Relaxed structures: Ge4STe3

Biaxial strain was applied to Ge4STe3 in the (0001) plane. Positive strain is tensile. Indices refer to the conventional cell of the ordered crystal (R3m). The atoms and the rest of the lattice relaxed, so that the only stress is the imposed one.

Ge4STe3 (R3m), relaxed in HSE06 (VASP):
{"group": "R3m", "cell": {"a": 8.199, "c": 10.869}, "sites": [["Ge", "3a", 0, 0, 0.9908], ["Ge", "9b", 0.1819, 0.3637, 0.3261], ["S", "3a", 0, 0, 0.5502], ["Te", "9b", 0.1669, 0.3339, 0.8549]]}

Ge4STe3 (R3m), relaxed in r2SCAN (VASP):
{"group": "R3m", "cell": {"a": 8.212, "c": 10.895}, "sites": [["Ge", "3a", 0, 0, 0.9927], ["Ge", "9b", 0.1814, 0.3627, 0.324], ["S", "3a", 0, 0, 0.5479], ["Te", "9b", 0.1671, 0.3343, 0.8571]]}

Ge4STe3 (R3m), relaxed in OFR2 (VASP):
{"group": "R3m", "cell": {"a": 8.169, "c": 10.582}, "sites": [["Ge", "3a", 0, 0, 0.9982], ["Ge", "9b", 0.1822, 0.3643, 0.3261], ["S", "3a", 0, 0, 0.5426], ["Te", "9b", 0.1675, 0.3351, 0.8549]]}

Ge4STe3 (R3m), -0.5% biaxial strain in the (0001) plane, relaxed in HSE06 (VASP):
{"group": "R3m", "cell": {"a": 8.156, "c": 10.954}, "sites": [["Ge", "3a", 0, 0, 0.9901], ["Ge", "9b", 0.1809, 0.3619, 0.3258], ["S", "3a", 0, 0, 0.5514], ["Te", "9b", 0.1671, 0.3341, 0.855]]}

Ge4STe3 (R3m), -0.5% biaxial strain in the (0001) plane, relaxed in PBEsol (GPAW):
{"group": "R3m", "cell": {"a": 8.133, "c": 10.404}, "sites": [["Ge", "3a", 0, 0, 0.0023], ["Ge", "9b", 0.1838, 0.3676, 0.3295], ["S", "3a", 0, 0, 0.5385], ["Te", "9b", 0.1685, 0.3369, 0.8516]]}

Ge4STe3 (R3m), -0.5% biaxial strain in the (0001) plane, relaxed in r2SCAN (VASP):
{"group": "R3m", "cell": {"a": 8.17, "c": 10.97}, "sites": [["Ge", "3a", 0, 0, 0.9916], ["Ge", "9b", 0.1806, 0.3613, 0.3241], ["S", "3a", 0, 0, 0.5491], ["Te", "9b", 0.1673, 0.3346, 0.857]]}

Ge4STe3 (R3m), -0.5% biaxial strain in the (0001) plane, relaxed in OFR2 (VASP):
{"group": "R3m", "cell": {"a": 8.129, "c": 10.647}, "sites": [["Ge", "3a", 0, 0, 0.9975], ["Ge", "9b", 0.1811, 0.3623, 0.3261], ["S", "3a", 0, 0, 0.5439], ["Te", "9b", 0.1676, 0.3352, 0.8548]]}

Ge4STe3 (R3m), +0.5% biaxial strain in the (0001) plane, relaxed in HSE06 (VASP):
{"group": "R3m", "cell": {"a": 8.238, "c": 10.793}, "sites": [["Ge", "3a", 0, 0, 0.9913], ["Ge", "9b", 0.1827, 0.3653, 0.3264], ["S", "3a", 0, 0, 0.5494], ["Te", "9b", 0.1669, 0.3337, 0.8547]]}

Ge4STe3 (R3m), +0.5% biaxial strain in the (0001) plane, relaxed in PBEsol (GPAW):
{"group": "R3m", "cell": {"a": 8.215, "c": 10.287}, "sites": [["Ge", "3a", 0, 0, 0.0037], ["Ge", "9b", 0.1854, 0.3708, 0.3294], ["S", "3a", 0, 0, 0.5363], ["Te", "9b", 0.1683, 0.3366, 0.8519]]}

Ge4STe3 (R3m), +0.5% biaxial strain in the (0001) plane, relaxed in r2SCAN (VASP):
{"group": "R3m", "cell": {"a": 8.253, "c": 10.817}, "sites": [["Ge", "3a", 0, 0, 0.9931], ["Ge", "9b", 0.1822, 0.3645, 0.3243], ["S", "3a", 0, 0, 0.5468], ["Te", "9b", 0.1671, 0.3343, 0.8571]]}

Ge4STe3 (R3m), +0.5% biaxial strain in the (0001) plane, relaxed in OFR2 (VASP):
{"group": "R3m", "cell": {"a": 8.211, "c": 10.509}, "sites": [["Ge", "3a", 0, 0, 0.9991], ["Ge", "9b", 0.1836, 0.3672, 0.3263], ["S", "3a", 0, 0, 0.5409], ["Te", "9b", 0.1675, 0.335, 0.8551]]}

Ge4STe3 (R3m), +1% biaxial strain in the (0001) plane, relaxed in HSE06 (VASP):
{"group": "R3m", "cell": {"a": 8.279, "c": 10.716}, "sites": [["Ge", "3a", 0, 0, 0.9919], ["Ge", "9b", 0.1837, 0.3673, 0.3268], ["S", "3a", 0, 0, 0.5485], ["Te", "9b", 0.1667, 0.3333, 0.8544]]}

Ge4STe3 (R3m), +1% biaxial strain in the (0001) plane, relaxed in PBEsol (GPAW):
{"group": "R3m", "cell": {"a": 8.256, "c": 10.227}, "sites": [["Ge", "3a", 0, 0, 0.0045], ["Ge", "9b", 0.1862, 0.3725, 0.3295], ["S", "3a", 0, 0, 0.5352], ["Te", "9b", 0.1682, 0.3364, 0.8519]]}

Ge4STe3 (R3m), +1% biaxial strain in the (0001) plane, relaxed in r2SCAN (VASP):
{"group": "R3m", "cell": {"a": 8.294, "c": 10.746}, "sites": [["Ge", "3a", 0, 0, 0.9937], ["Ge", "9b", 0.1831, 0.3662, 0.3245], ["S", "3a", 0, 0, 0.5458], ["Te", "9b", 0.167, 0.334, 0.857]]}

Ge4STe3 (R3m), +1% biaxial strain in the (0001) plane, relaxed in OFR2 (VASP):
{"group": "R3m", "cell": {"a": 8.252, "c": 10.441}, "sites": [["Ge", "3a", 0, 0, 0.9997], ["Ge", "9b", 0.1845, 0.3689, 0.3265], ["S", "3a", 0, 0, 0.5399], ["Te", "9b", 0.1674, 0.3348, 0.855]]}

Ge4STe3 (R3m), +1% biaxial strain in the (0001) plane, other dimensions held, relaxed in HSE06 (VASP):
{"group": "R3m", "cell": {"a": 8.279, "c": 10.886}, "sites": [["Ge", "3a", 0, 0, 0.9896], ["Ge", "9b", 0.1828, 0.3656, 0.3259], ["S", "3a", 0, 0, 0.5509], ["Te", "9b", 0.0001, 0.5, 0.522]]}

Ge4STe3 (R3m), +1% biaxial strain in the (0001) plane, other dimensions held, relaxed in PBEsol (GPAW):
{"group": "R3m", "cell": {"a": 8.256, "c": 10.346}, "sites": [["Ge", "3a", 0, 0, 0.0022], ["Ge", "9b", 0.1858, 0.3715, 0.3293], ["S", "3a", 0, 0, 0.5379], ["Te", "9b", 0.1682, 0.3363, 0.8521]]}

Ge4STe3 (R3m), +1% biaxial strain in the (0001) plane, other dimensions held, relaxed in r2SCAN (VASP):
{"group": "R3m", "cell": {"a": 8.294, "c": 10.9}, "sites": [["Ge", "3a", 0, 0, 0.9915], ["Ge", "9b", 0.1825, 0.365, 0.3238], ["S", "3a", 0, 0, 0.5479], ["Te", "9b", 0.1669, 0.3339, 0.8578]]}

Ge4STe3 (R3m), +1% biaxial strain in the (0001) plane, other dimensions held, relaxed in OFR2 (VASP):
{"group": "R3m", "cell": {"a": 8.252, "c": 10.578}, "sites": [["Ge", "3a", 0, 0, 0.9972], ["Ge", "9b", 0.1835, 0.3669, 0.3259], ["S", "3a", 0, 0, 0.5426], ["Te", "9b", 0.1673, 0.3347, 0.8556]]}
